Relaxed structures: Li12Au4SO11

A uniaxial stress strained Li12Au4SO11 along [010]. Positive strain is tensile. Indices refer to the conventional cell of the ordered crystal (Amm2). The atoms and the rest of the lattice relaxed, so that the only stress is the imposed one.

Li12Au4SO11 (Amm2), relaxed in PBEsol:
{"group": "Amm2", "cell": {"a": 3.665, "b": 12.963, "c": 13.092}, "sites": [["Au", "2a", 0, 0, 0.3903], ["Au", "2a", 0, 0, 0.6201], ["Au", "4e", 0.5, 0.1248, 0.9887], ["Li", "2a", 0, 0, 0.1975], ["Li", "2a", 0, 0, 0.8323], ["Li", "4d", 0, 0.2228, 0.6237], ["Li", "4d", 0, 0.2311, 0.3661], ["Li", "4e", 0.5, 0.13, 0.7697], ["Li", "4e", 0.5, 0.1564, 0.2487], ["Li", "4e", 0.5, 0.1631, 0.4939], ["O", "2b", 0.5, 0, 0.8866], ["O", "4d", 0, 0.1065, 0.5044], ["O", "4d", 0, 0.1091, 0.7264], ["O", "4d", 0, 0.1103, 0.2842], ["O", "4e", 0.5, 0.2314, 0.0998], ["O", "4e", 0.5, 0.2354, 0.8778], ["S", "2b", 0.5, 0, 0.1066]]}

Li12Au4SO11 (Amm2), -0.75% uniaxial strain along [010], relaxed in PBEsol:
{"group": "Amm2", "cell": {"a": 3.679, "b": 12.866, "c": 13.1}, "sites": [["Au", "2a", 0, 0, 0.39], ["Au", "2a", 0, 0, 0.6202], ["Au", "4e", 0.5, 0.1252, 0.9887], ["Li", "2a", 0, 0, 0.1969], ["Li", "2a", 0, 0, 0.8326], ["Li", "4d", 0, 0.2237, 0.6239], ["Li", "4d", 0, 0.2319, 0.3658], ["Li", "4e", 0.5, 0.1299, 0.7693], ["Li", "4e", 0.5, 0.1568, 0.2496], ["Li", "4e", 0.5, 0.1624, 0.4939], ["O", "2b", 0.5, 0, 0.8862], ["O", "4d", 0, 0.1069, 0.5043], ["O", "4d", 0, 0.1097, 0.7267], ["O", "4d", 0, 0.1107, 0.2837], ["O", "4e", 0.5, 0.2319, 0.1002], ["O", "4e", 0.5, 0.236, 0.8775], ["S", "2b", 0.5, 0, 0.107]]}

Li12Au4SO11 (Amm2), +0.75% uniaxial strain along [010], relaxed in PBEsol:
{"group": "Amm2", "cell": {"a": 3.652, "b": 13.06, "c": 13.08}, "sites": [["Au", "2a", 0, 0, 0.3906], ["Au", "2a", 0, 0, 0.62], ["Au", "4e", 0.5, 0.1245, 0.9888], ["Li", "2a", 0, 0, 0.1981], ["Li", "2a", 0, 0, 0.8321], ["Li", "4d", 0, 0.2221, 0.6235], ["Li", "4d", 0, 0.2305, 0.3662], ["Li", "4e", 0.5, 0.1301, 0.77], ["Li", "4e", 0.5, 0.1559, 0.2477], ["Li", "4e", 0.5, 0.1637, 0.4938], ["O", "2b", 0.5, 0, 0.887], ["O", "4d", 0, 0.1061, 0.5045], ["O", "4d", 0, 0.1087, 0.7261], ["O", "4d", 0, 0.1099, 0.2848], ["O", "4e", 0.5, 0.2309, 0.0996], ["O", "4e", 0.5, 0.2348, 0.8781], ["S", "2b", 0.5, 0, 0.1063]]}

Li12Au4SO11 (Amm2), +1.5% uniaxial strain along [010], relaxed in PBEsol:
{"group": "Amm2", "cell": {"a": 3.639, "b": 13.158, "c": 13.069}, "sites": [["Au", "2a", 0, 0, 0.3909], ["Au", "2a", 0, 0, 0.62], ["Au", "4e", 0.5, 0.1242, 0.9888], ["Li", "2a", 0, 0, 0.1987], ["Li", "2a", 0, 0, 0.8319], ["Li", "4d", 0, 0.2213, 0.6233], ["Li", "4d", 0, 0.23, 0.3662], ["Li", "4e", 0.5, 0.1302, 0.7704], ["Li", "4e", 0.5, 0.1554, 0.2466], ["Li", "4e", 0.5, 0.1642, 0.4937], ["O", "2b", 0.5, 0, 0.8874], ["O", "4d", 0, 0.1056, 0.5047], ["O", "4d", 0, 0.1082, 0.7258], ["O", "4d", 0, 0.1095, 0.2853], ["O", "4e", 0.5, 0.2304, 0.0993], ["O", "4e", 0.5, 0.2342, 0.8784], ["S", "2b", 0.5, 0, 0.106]]}

Li12Au4SO11 (Amm2), +1.5% uniaxial strain along [010], other dimensions held, relaxed in PBEsol:
{"group": "Amm2", "cell": {"a": 3.665, "b": 13.158, "c": 13.092}, "sites": [["Au", "2a", 0, 0, 0.391], ["Au", "2a", 0, 0, 0.6201], ["Au", "4e", 0.5, 0.1242, 0.9888], ["Li", "2a", 0, 0, 0.1984], ["Li", "2a", 0, 0, 0.8321], ["Li", "4d", 0, 0.2215, 0.623], ["Li", "4d", 0, 0.2305, 0.3661], ["Li", "4e", 0.5, 0.13, 0.7701], ["Li", "4e", 0.5, 0.1552, 0.2474], ["Li", "4e", 0.5, 0.164, 0.4936], ["O", "2b", 0.5, 0, 0.8874], ["O", "4d", 0, 0.1056, 0.5047], ["O", "4d", 0, 0.1082, 0.7258], ["O", "4d", 0, 0.1094, 0.2854], ["O", "4e", 0.5, 0.2305, 0.0991], ["O", "4e", 0.5, 0.2342, 0.8783], ["S", "2b", 0.5, 0, 0.106]]}
